CoNi4Al5 (P3m1)

The starting structure is that of Al (P6_3/mmc), with 1/10 of the Al replaced by Co and 2/5 of the Al replaced by Ni in one ordered arrangement.

How was it computed?
VASP relaxed the cell in PBEsol, with PBE PAW potentials (Al, Co, Ni), a 450 eV cutoff, Gaussian smearing of 0.1 eV. That geometry also served for the hybrid HSE06 (our DFT code). A copy was also relaxed with the machine-learned potential MACE-MPA-0.

Computing times, on virtual CPUs of a shared Intel Xeon server
Method | k-points | One run
PBEsol (VASP) | 13×13×2 | not given
MN15-L (VASP) | 13×13×2 | not given
HSE06 (our DFT code) | 12×12×2 | 3.9 min on 8 CPUs
MACE-MPA-0 | n/a | under 1 s on 1 CPU
PBEsol+DMFT (w2dynamics) | 20×20×2 | not given
One run is the wall time to compute the 10-atom cell from scratch, at fixed geometry with those k-points, plus any analysis of its bands, orbitals and charges, which differs between methods. DMFT's k-points and times are for primitive cells, which can have fewer atoms, and one run covers its bands and all the iterations of its loop.

HSE06 tends to make a metal's bands too wide and its moments too large, so a GGA is often nearer to measurement. Bulk CoNi4Al5 was computed with parallel spins. At its relaxed geometry under PBEsol, one antiparallel start ends within 15 meV per magnetic atom, so the true order is left open.

Where are the atoms?
The crystal is trigonal (P3m1). Its primitive cell in extended XYZ format, in Å:
10
Lattice="-1.3558 2.3483 0 -1.3558 -2.3483 0 0 0 19.614" pbc="T T T"
Al 0 0 3.172
Al -1.356 0.783 0.832
Al -1.356 0.783 8.764
Al 0 0 14.872
Al -1.356 0.783 12.531
Co 0 0 18.607
Ni 0 0 6.914
Ni -1.356 0.783 4.992
Ni 0 0 10.667
Ni -1.356 0.783 16.719

What does the calculation predict?
Property | Method and value
Formation energy (eV/atom) | PBEsol gives −0.195, MACE-MPA-0 gives −0.210
Spin moment per atom (μB) | PBEsol gives 0.11, HSE06 gives 0.27
Volume per atom (Å³) | PBEsol gives 12.49, MACE-MPA-0 gives 12.84
Bulk modulus (GPa) | MACE-MPA-0 gives 141

It has no band gap in PBEsol, and the states at the Fermi level are mainly Ni d and Co d. It has none in HSE06 either. The force field EAM disagrees on the bulk modulus, giving 69 GPa. Dynamical mean-field theory (PBEsol+DMFT in w2dynamics; U = 7.3 eV and J = 0.88 eV on Co d; U = 8.5 eV and J = 0.93 eV on Ni d) describes the paramagnet at 600 K. Such results depend on U and J. The paramagnet is a Fermi liquid. It has a mass enhancement of 1.6 and no large unscreened d moment.

What is known of its stability?
At 0 K, MACE-MPA-0 finds no imaginary vibration at the zone centre.